Tetragonal Co3AgAl3 from first principles

Co3AgAl3 was derived from Co3AgCu3 (I4mm; itself made from Cu by substitution) by replacing Cu by Al.

VASP relaxed the cell in PBEsol, with PBE PAW potentials (Al, Co, Ag), a 500 eV cutoff, Gaussian smearing of 0.1 eV. That geometry also served for r2SCAN (VASP). A copy was also relaxed with the machine-learned potential PET-OMat-S.

Computing times, on virtual CPUs of a shared AMD EPYC server
Method | k-points | One run
PBEsol (VASP) | 13×13×13 | not given
r2SCAN (VASP) | 13×13×13 | not given
PET-OMat-S | n/a | under 1 s on 1 CPU
PBEsol+DMFT (w2dynamics) | 12×12×12 | 20 min on 8 CPUs
One run is the wall time to compute the 7-atom cell from scratch, at fixed geometry with those k-points, plus any analysis of its bands, orbitals and charges, which differs between methods. DMFT's k-points and times are for primitive cells, which can have fewer atoms, and one run covers its bands and all the iterations of its loop.

The density of states is a broadened average over interpolated bands, and can be 20% or more from the value at the Fermi level itself. Bulk Co3AgAl3 was computed with parallel spins. At its relaxed geometry under PBEsol, the lower of two antiparallel starts ends within 15 meV per magnetic atom, so the true order is left open.

Property | PBEsol | PET-OMat-S | r2SCAN
Formation energy (eV/atom) | −0.120 | −0.117 | n/a
Spin moment per atom (μB) | 0.50 | n/a | 0.64
Volume per atom (Å³) | 13.14 | 13.66 | n/a
Bulk modulus (GPa) | n/a | 106 | n/a
Density of states at E_F (states/eV per atom) | 0.69 | n/a | 0.65

It has no band gap in PBEsol, and the states at the Fermi level are mainly Co d. Dynamical mean-field theory (PBEsol+DMFT in w2dynamics; U = 7.3 eV and J = 0.88 eV on Co d) describes the paramagnet at 600 K. Such results depend on U and J. The paramagnet is a metal whose quasiparticles are damped, so its mass enhancement is rough. It has a mass enhancement of 2.6 and unscreened d moments of up to 1.3 μB.

At 0 K, PET-OMat-S finds it unstable, with imaginary vibration in a supercell of 28 atoms (down to 56i cm⁻¹).

The crystal is tetragonal (I4mm). Its primitive cell in extended XYZ format, in Å:
7
Lattice="0 -2.7408 0 -2.7408 0 0 1.3704 -1.3704 -12.2409" pbc="T T T"
Co -1.37 -1.37 -11.938
Co -1.37 -1.37 -9.062
Co 0 -2.741 -10.499
Al -1.37 -1.37 -1.174
Al -1.37 -1.37 -5.433
Al 0 -2.741 -7.565
Ag 0 -2.741 -3.293